TaNbMo2 (F-43m)

This crystal was built from TaWMo2 (F-43m; itself made from W by substitution) by replacing W by Nb.

Method
The DFT code relaxed the cell in PBEsol, with the DFT code's soft PAW datasets, plane waves to 420 eV, Gaussian smearing of 0.1 eV. A copy was also relaxed with the machine-learned potential MACE-MPA-0.

Computing times, on virtual CPUs of a shared Intel Xeon (Granite Rapids) server
Method | k-points | One run
PBEsol | 10×10×10 | 19 s on 1 CPU
r2SCAN | 10×10×10 | 16 s on 1 CPU
MACE-MPA-0 | n/a | under 1 s on 1 CPU
One run is the wall time to compute the 4-atom cell from scratch, at fixed geometry with those k-points, plus any analysis of its bands, orbitals and charges, which differs between methods.

PBEsol: This metal's shear constants change too much with the k-mesh or smearing to give. The plasma energy is the unscreened one, from the bands' slopes on the Fermi surface, which was sampled on a fine grid of its own, and not on the k-mesh. It is not the plasmon's energy, which is shifted by transitions between bands. Among metals that have been measured, Drude fits to optical data mostly come within 10% of such values for simple and noble metals. They are up to about 40% lower for transition metals and their compounds, and lower still for strongly correlated ones. Spin-orbit coupling can matter with Ta: in tests on metals with 5d elements, it lowered the plasma energy by 5% typically and 17% at most. The resistivity is only the part that phonons cause in a perfect, ordered crystal, by the Boltzmann equation with harmonic phonons and no thermal expansion. In tests, half of 39 compounds measured 1.2 to 2 times PBEsol's, in part from their defects. A third measured more, carbides often several times as much, and a few somewhat less. Spin-orbit coupling is left out, and can matter with Ta: in tests with Ta, W, Re, Ir and Pt, leaving it out put the resistivity 4 to 36% low.

Properties
Formation energy (eV/atom): PBEsol gives −0.093, MACE-MPA-0 gives −0.083
Volume per atom (Å³): PBEsol gives 16.29, MACE-MPA-0 gives 16.87
Resistivity from phonons at 300 K (mean over directions), in μΩ cm: PBEsol gives 5.19
Drude plasma energy (mean over directions), in eV: PBEsol gives 8.16

It has no band gap in PBEsol, and the states at the Fermi level are mainly Mo d, Nb d and Ta d.

Stability
At 0 K, PBEsol finds no imaginary vibration in a supercell of 108 atoms.

Structure
The crystal is cubic (F-43m). Its primitive cell in POSCAR format:
TaNbMo2
1.0
0 3.1939 3.1939
3.1939 0 3.1939
3.1939 3.1939 0
Mo Ta Nb
2 1 1
Direct
0 0 0
0.75 0.75 0.75
0.5 0.5 0.5
0.25 0.25 0.25